Computed properties of PtCu3Ag2 (P-3m1)

This crystal was derived from NiCu3Al2 (P-3m1; itself made from Al by substitution) by replacing Al by Ag, then replacing Ni by Pt.

Method
The geometry is from r2SCAN (our DFT code, 500 eV cutoff) under symmetry constraints. Values from the hybrid HSE06 (our DFT code), PBEsol (our DFT code) and the machine-learned potential MACE-MPA-0 follow a separate relaxation.

Computing times, on virtual CPUs of a shared AMD EPYC server
Method | k-points | One run
r2SCAN (our DFT code) | 16×16×3 | 59 s on 1 CPU
r2SCAN (VASP) | 16×16×3 | not given
PBEsol (our DFT code) | 16×16×3 | 42 s on 1 CPU
r2SCAN+rVV10 (our DFT code) | 16×16×3 | 41 s on 1 CPU
OFR2 (VASP) | 16×16×3 | not given
HSE06 (our DFT code) | 13×13×3 | 70 s on 8 CPUs
MACE-MPA-0 | n/a | under 1 s on 1 CPU
One run is the wall time to compute the 6-atom cell from scratch, at fixed geometry with those k-points, plus any analysis of its bands, orbitals and charges, which differs between methods.

HSE06 tends to make a metal's bands too wide and its moments too large, so a GGA is often nearer to measurement. The density of states is a broadened average over interpolated bands, and can be 20% or more from the value at the Fermi level itself.

Structure
Trigonal, P-3m1 (No. 164), with a = 2.749 Å, c = 12.995 Å
Ag 2d (2/3, 1/3, 0.3309)
Pt 1a (0, 0, 0)
Cu 2d (1/3, 2/3, 0.1623), 1b (0, 0, 1/2)

Properties
Property | r2SCAN | HSE06 | PBEsol | MACE-MPA-0
Formation energy (eV/atom) | 0.035 | −0.011 | 0.032 | 0.034
Volume per atom (Å³) | 14.18 | 14.55 | 13.88 | 14.75
Bulk modulus (GPa) | n/a | 128 | 164 | 127
Density of states at E_F (states/eV per atom) | 0.32 | 0.25 | 0.33 | n/a
Shear modulus (GPa) | n/a | 48 | 59 | 44
Debye temperature from elasticity (K) | n/a | 281 | 308 | 270
Highest phonon at Γ (cm⁻¹) | 223 | 210 | 231 | 206

It has no band gap in r2SCAN. It has none in HSE06 either.

Stability
At 0 K, r2SCAN finds no imaginary vibration at the zone centre. In r2SCAN it is unstable against its elements.